Crystal record: Y2InSn (Amm2)

The starting structure is a calculated one from the Open Quantum Materials Database.

Method
r2SCAN: meta-GGA DFT (our DFT code), gave the structure
PBEsol: plane-wave DFT (our DFT code), relaxed for itself

Computing times, on virtual CPUs of a shared AMD EPYC server
Method | k-points | One run
r2SCAN (our DFT code) | 9×9×9 | 84 s on 1 CPU
PBEsol (our DFT code) | 9×9×9 | 48 s on 1 CPU
r2SCAN+rVV10 (VASP) | 9×9×9 | not given
MS1 (VASP) | 9×9×9 | not given
HSE06 (our DFT code) | 7×7×7 | 54 s on 4 CPUs
N12-SX (VASP) | 8×8×8 | not given
One run is the wall time to compute the 4-atom cell from scratch, at fixed geometry with those k-points, plus any analysis of its bands, orbitals and charges, which differs between methods. N12-SX (VASP) takes its exact exchange from every second k-point along each axis.

The plasma energy is the unscreened one, from the bands' slopes on the Fermi surface, which was sampled on a fine grid of its own, and not on the k-mesh. It is not the plasmon's energy, which is shifted by transitions between bands. Among metals that have been measured, Drude fits to optical data mostly come within 10% of such values for simple and noble metals. They are up to about 40% lower for transition metals and their compounds, and lower still for strongly correlated ones. The mean over directions is a root mean square. The resistivity is only the part that phonons cause in a perfect, ordered crystal, by the Boltzmann equation with harmonic phonons and no thermal expansion. In tests, half of 74 compounds measured 1.1 to 2 times r2SCAN's value, or 1.2 to 2.1 times PBEsol's, in part from their defects. A quarter measured more, carbides often several times as much, and a few about a third less than was computed. The mean over directions is the inverse of the mean conductivity, and is near a polycrystal's value.

Structure
data_Y2InSn
_symmetry_space_group_name_H-M 'Amm2'
_symmetry_Int_Tables_number 38
_cell_length_a 4.296
_cell_length_b 4.555
_cell_length_c 11.402
_cell_angle_alpha 90
_cell_angle_beta 90
_cell_angle_gamma 90
loop_
_atom_site_label
_atom_site_fract_x
_atom_site_fract_y
_atom_site_fract_z
Y1 0 0 0.9994
Y2 0.5 0 0.7267
In1 0 0 0.2742
Sn1 0.5 0 0.4495

Properties
Method | Formation energy (eV/atom) | Volume per atom (Å³) | Resistivity from phonons at 300 K (mean over directions), in μΩ cm | Drude plasma energy (mean over directions), in eV
r2SCAN | −0.782 | 27.89 | 36.3 | 3.35
PBEsol | −0.711 | 26.93 | 34.4 | 3.26

It has no band gap in r2SCAN, and the states at the Fermi level are mainly Y d. It has none in HSE06 or N12-SX either.

Stability
At 0 K, r2SCAN finds no imaginary vibration in a supercell of 108 atoms.